Relaxed structures: GaAl5N5P

Biaxial strain was applied to GaAl5N5P in the (0001) plane. Positive strain is tensile. Indices refer to the conventional cell of the ordered crystal (P3m1). The atoms and the rest of the lattice relaxed, so that the only stress is the imposed one.

GaAl5N5P (P3m1), relaxed in PBEsol:
{"group": "P3m1", "cell": {"a": 3.21, "c": 15.858}, "sites": [["Al", "1a", 0, 0, 0.1615], ["Al", "1a", 0, 0, 0.4699], ["Al", "1a", 0, 0, 0.8527], ["Al", "1c", "2/3", "1/3", 0.0073], ["Al", "1c", "2/3", "1/3", 0.3158], ["Ga", "1c", "2/3", "1/3", 0.6953], ["N", "1a", 0, 0, 0.2818], ["N", "1a", 0, 0, 0.9729], ["N", "1c", "2/3", "1/3", 0.1275], ["N", "1c", "2/3", "1/3", 0.4363], ["N", "1c", "2/3", "1/3", 0.8193], ["P", "1a", 0, 0, 0.6197]]}

GaAl5N5P (P3m1), relaxed in r2SCAN:
{"group": "P3m1", "cell": {"a": 3.211, "c": 15.822}, "sites": [["Al", "1a", 0, 0, 0.1616], ["Al", "1a", 0, 0, 0.4705], ["Al", "1a", 0, 0, 0.8524], ["Al", "1c", "2/3", "1/3", 0.0071], ["Al", "1c", "2/3", "1/3", 0.3161], ["Ga", "1c", "2/3", "1/3", 0.6945], ["N", "1a", 0, 0, 0.2819], ["N", "1a", 0, 0, 0.9727], ["N", "1c", "2/3", "1/3", 0.1273], ["N", "1c", "2/3", "1/3", 0.4365], ["N", "1c", "2/3", "1/3", 0.819], ["P", "1a", 0, 0, 0.6203]]}

GaAl5N5P (P3m1), +1% biaxial strain in the (0001) plane, relaxed in PBEsol:
{"group": "P3m1", "cell": {"a": 3.242, "c": 15.759}, "sites": [["Al", "1a", 0, 0, 0.1611], ["Al", "1a", 0, 0, 0.4689], ["Al", "1a", 0, 0, 0.8525], ["Al", "1c", "2/3", "1/3", 0.007], ["Al", "1c", "2/3", "1/3", 0.3151], ["Ga", "1c", "2/3", "1/3", 0.6949], ["N", "1a", 0, 0, 0.2822], ["N", "1a", 0, 0, 0.9736], ["N", "1c", "2/3", "1/3", 0.1281], ["N", "1c", "2/3", "1/3", 0.4365], ["N", "1c", "2/3", "1/3", 0.82], ["P", "1a", 0, 0, 0.6202]]}

GaAl5N5P (P3m1), +1% biaxial strain in the (0001) plane, relaxed in r2SCAN:
{"group": "P3m1", "cell": {"a": 3.242, "c": 15.7}, "sites": [["Al", "1a", 0, 0, 0.1612], ["Al", "1a", 0, 0, 0.4703], ["Al", "1a", 0, 0, 0.8517], ["Al", "1c", "2/3", "1/3", 0.0066], ["Al", "1c", "2/3", "1/3", 0.3158], ["Ga", "1c", "2/3", "1/3", 0.6935], ["N", "1a", 0, 0, 0.2825], ["N", "1a", 0, 0, 0.973], ["N", "1c", "2/3", "1/3", 0.1278], ["N", "1c", "2/3", "1/3", 0.4372], ["N", "1c", "2/3", "1/3", 0.8192], ["P", "1a", 0, 0, 0.6214]]}

GaAl5N5P (P3m1), +2% biaxial strain in the (0001) plane, relaxed in PBEsol:
{"group": "P3m1", "cell": {"a": 3.274, "c": 15.621}, "sites": [["Al", "1a", 0, 0, 0.1606], ["Al", "1a", 0, 0, 0.4683], ["Al", "1a", 0, 0, 0.8519], ["Al", "1c", "2/3", "1/3", 0.0065], ["Al", "1c", "2/3", "1/3", 0.3146], ["Ga", "1c", "2/3", "1/3", 0.694], ["N", "1a", 0, 0, 0.2828], ["N", "1a", 0, 0, 0.9741], ["N", "1c", "2/3", "1/3", 0.1286], ["N", "1c", "2/3", "1/3", 0.437], ["N", "1c", "2/3", "1/3", 0.8203], ["P", "1a", 0, 0, 0.6212]]}

GaAl5N5P (P3m1), +2% biaxial strain in the (0001) plane, relaxed in r2SCAN:
{"group": "P3m1", "cell": {"a": 3.274, "c": 15.598}, "sites": [["Al", "1a", 0, 0, 0.1608], ["Al", "1a", 0, 0, 0.4695], ["Al", "1a", 0, 0, 0.8515], ["Al", "1c", "2/3", "1/3", 0.0063], ["Al", "1c", "2/3", "1/3", 0.3152], ["Ga", "1c", "2/3", "1/3", 0.693], ["N", "1a", 0, 0, 0.2828], ["N", "1a", 0, 0, 0.9736], ["N", "1c", "2/3", "1/3", 0.1283], ["N", "1c", "2/3", "1/3", 0.4373], ["N", "1c", "2/3", "1/3", 0.8198], ["P", "1a", 0, 0, 0.622]]}

GaAl5N5P (P3m1), +3% biaxial strain in the (0001) plane, relaxed in PBEsol:
{"group": "P3m1", "cell": {"a": 3.306, "c": 15.493}, "sites": [["Al", "1a", 0, 0, 0.16], ["Al", "1a", 0, 0, 0.4674], ["Al", "1a", 0, 0, 0.8516], ["Al", "1c", "2/3", "1/3", 0.0061], ["Al", "1c", "2/3", "1/3", 0.3139], ["Ga", "1c", "2/3", "1/3", 0.6934], ["N", "1a", 0, 0, 0.2832], ["N", "1a", 0, 0, 0.9749], ["N", "1c", "2/3", "1/3", 0.1292], ["N", "1c", "2/3", "1/3", 0.4372], ["N", "1c", "2/3", "1/3", 0.8211], ["P", "1a", 0, 0, 0.6219]]}

GaAl5N5P (P3m1), +3% biaxial strain in the (0001) plane, relaxed in r2SCAN:
{"group": "P3m1", "cell": {"a": 3.306, "c": 15.488}, "sites": [["Al", "1a", 0, 0, 0.1603], ["Al", "1a", 0, 0, 0.4688], ["Al", "1a", 0, 0, 0.8513], ["Al", "1c", "2/3", "1/3", 0.006], ["Al", "1c", "2/3", "1/3", 0.3146], ["Ga", "1c", "2/3", "1/3", 0.6925], ["N", "1a", 0, 0, 0.2831], ["N", "1a", 0, 0, 0.9743], ["N", "1c", "2/3", "1/3", 0.1287], ["N", "1c", "2/3", "1/3", 0.4374], ["N", "1c", "2/3", "1/3", 0.8206], ["P", "1a", 0, 0, 0.6225]]}

GaAl5N5P (P3m1), +3% biaxial strain in the (0001) plane, other dimensions held, relaxed in PBEsol:
{"group": "P3m1", "cell": {"a": 3.306, "c": 15.858}, "sites": [["Al", "1a", 0, 0, 0.1609], ["Al", "1a", 0, 0, 0.4689], ["Al", "1a", 0, 0, 0.852], ["Al", "1c", "2/3", "1/3", 0.0067], ["Al", "1c", "2/3", "1/3", 0.315], ["Ga", "1c", "2/3", "1/3", 0.694], ["N", "1a", 0, 0, 0.2825], ["N", "1a", 0, 0, 0.9736], ["N", "1c", "2/3", "1/3", 0.1282], ["N", "1c", "2/3", "1/3", 0.4367], ["N", "1c", "2/3", "1/3", 0.8196], ["P", "1a", 0, 0, 0.622]]}

GaAl5N5P (P3m1), +3% biaxial strain in the (0001) plane, other dimensions held, relaxed in r2SCAN:
{"group": "P3m1", "cell": {"a": 3.306, "c": 15.828}, "sites": [["Al", "1a", 0, 0, 0.1611], ["Al", "1a", 0, 0, 0.4701], ["Al", "1a", 0, 0, 0.8516], ["Al", "1c", "2/3", "1/3", 0.0065], ["Al", "1c", "2/3", "1/3", 0.3156], ["Ga", "1c", "2/3", "1/3", 0.6929], ["N", "1a", 0, 0, 0.2824], ["N", "1a", 0, 0, 0.9731], ["N", "1c", "2/3", "1/3", 0.1278], ["N", "1c", "2/3", "1/3", 0.4371], ["N", "1c", "2/3", "1/3", 0.8192], ["P", "1a", 0, 0, 0.6226]]}
